Computed properties of ScCuGe (P63/mmc)

ScCuGe was modelled from YbCuGe (P63mc) by replacing Yb by Sc.

Structure relaxed by PBEsol in the program VASP. Relaxed separately: the machine-learned potential PET-OMat-S and r2SCAN (VASP).

Computing times, on virtual CPUs of a shared Intel Xeon server
Method | k-points | One run
PBEsol (VASP) | 11×11×6 | 52 s on 2 CPUs
r2SCAN-L (VASP) | 11×11×6 | 5.5 min on 2 CPUs
r2SCAN (VASP) | 11×11×6 | 43 s on 16 CPUs
PET-OMat-S | n/a | under 1 s on 1 CPU
One run is the wall time to compute the 6-atom cell from scratch, at fixed geometry with those k-points, plus any analysis of its bands, orbitals and charges, which differs between methods.

A machine-learned potential finds that this structure, once disturbed, distorts and gains at least 32 meV per atom. The density of states is a broadened average over interpolated bands, and can be 20% or more from the value at the Fermi level itself.

The crystal is hexagonal (P63/mmc). Its primitive cell in extended XYZ format, in Å:
6
Lattice="4.1114 0 0 -2.0557 3.5605 0 0 0 6.5758" pbc="T T T"
Cu 0 2.374 1.616
Cu 2.056 1.187 4.904
Ge 0 2.374 4.904
Ge 2.056 1.187 1.616
Sc 0 0 6.548
Sc 0 0 3.26

At 0 K, PET-OMat-S finds it unstable, with imaginary vibration at the zone centre (down to 117i cm⁻¹).

Property | Method and value
Formation energy (eV/atom) | PBEsol gives −0.654, PET-OMat-S gives −0.613, r2SCAN gives −0.662
Volume per atom (Å³) | PBEsol gives 16.04, PET-OMat-S gives 16.63, r2SCAN gives 16.53
Bulk modulus (GPa) | PET-OMat-S gives 96
Density of states at E_F (states/eV per atom) | PBEsol gives 0.43, r2SCAN gives 0.35

It has no band gap in PBEsol.

A sample of this composition has been made, with a cell that fits P-62m (Heying et al., 2015).